Crystal record: TiCr2MoN4 (Pmm2)

TiCr2MoN4 was derived from NbW2MoN4 (Pmm2; itself made from WN by substitution) by replacing W by Cr, then replacing Nb by Ti.

How was it computed?
Structure relaxed by PBEsol in the program VASP. Also run on that structure: r2SCAN (VASP). Relaxed separately: the machine-learned potential SevenNet-0.

Computing times, on virtual CPUs of a shared server
Method | k-points | One run
PBEsol (VASP) | 14×7×8 | 4.1 min on 4 CPUs
r2SCAN (VASP) | 14×7×8 | 6.9 min on 6 CPUs
SevenNet-0 | n/a | under 1 s on 1 CPU
One run is the wall time to compute the 8-atom cell from scratch, at fixed geometry with those k-points, plus any analysis of its bands, orbitals and charges, which differs between methods.

The density of states is a broadened average over interpolated bands, and can be 20% or more from the value at the Fermi level itself. The spins were started parallel, and another order may lie lower. A review of the runs doubts the density of states from PBEsol (VASP), as the average over energy may be far from the value at the Fermi level itself, and can even change the other way.

What does the calculation predict?
Method | Formation energy (eV/atom) | Spin moment per atom (μB) | Volume per atom (Å³) | Density of states at E_F (states/eV per atom)
PBEsol | −0.976 | 0.02 | 8.72 | 0.45
SevenNet-0 | −0.677 | n/a | 9.32 | n/a
r2SCAN | n/a | 0.12 | n/a | 0.36

It has no band gap in PBEsol, and the states at the Fermi level are mainly Cr d.

What is known of its stability?
At 0 K, SevenNet-0 finds it unstable, with imaginary vibration at the zone centre (down to 53i cm⁻¹).

Where are the atoms?
The crystal is orthorhombic (Pmm2). Its primitive cell in fractional coordinates:
a, b, c = 2.747, 5.336, 4.761 Å; α, β, γ = 90°, 90°, 90°
N 0.5 0.748 0.8423
N 0.5 0.252 0.8423
N 0 0.751 0.3247
N 0 0.249 0.3247
Ti 0.5 0.5 0.5017
Mo 0.5 0 0.5019
Cr 0 0 0.9995
Cr 0 0.5 0.9964